Crystal record: CdSiAsI (P3m1)

CdSiAsI was modelled from HgSiPCl (P3m1; itself made from GaSe by substitution) by replacing Hg by Cd, then replacing P by Sb, then replacing Sb by As, then replacing Cl by I.

rev-vdW-DF2: plane-wave DFT (VASP), gave the structure

Computing times, on virtual CPUs of a shared server
Method | k-points | One run
rev-vdW-DF2 (VASP) | 10×10×3 | 2.9 min on 4 CPUs
MS2 (VASP) | 10×10×3 | 9.4 min on 2 CPUs
One run is the wall time to compute the 8-atom cell from scratch, at fixed geometry with those k-points, plus any analysis of its bands, orbitals and charges, which differs between methods.

A machine-learned potential finds that this structure, once disturbed, distorts and gains at least 213 meV per atom. The density of states is a broadened average over interpolated bands, and can be 20% or more from the value at the Fermi level itself. The orbitals' densities at the program's own Fermi level add up to more than the rev-vdW-DF2 density of states. Two such values in three are over 10% too low, and some by half. The formation energy's elemental references include the I2 molecule.

The crystal is trigonal (P3m1). Its primitive cell in extended XYZ format, in Å:
8
Lattice="4.5812 0 0 -2.2906 3.9674 0 0 0 13.8183" pbc="T T T"
Si 0 2.645 1.383
Si 0 2.645 4.693
As 2.291 1.322 5.232
As 0 2.645 12.834
I 0 2.645 7.479
I 2.291 1.322 1.929
Cd 2.291 1.322 9.449
Cd 2.291 1.322 12.274

In rev-vdW-DF2 it is unstable against its elements.

Formation energy (eV/atom): rev-vdW-DF2 gives 0.225
Volume per atom (Å³): rev-vdW-DF2 gives 31.39
Density of states at E_F (states/eV per atom): rev-vdW-DF2 gives 0.17

It has no band gap in rev-vdW-DF2.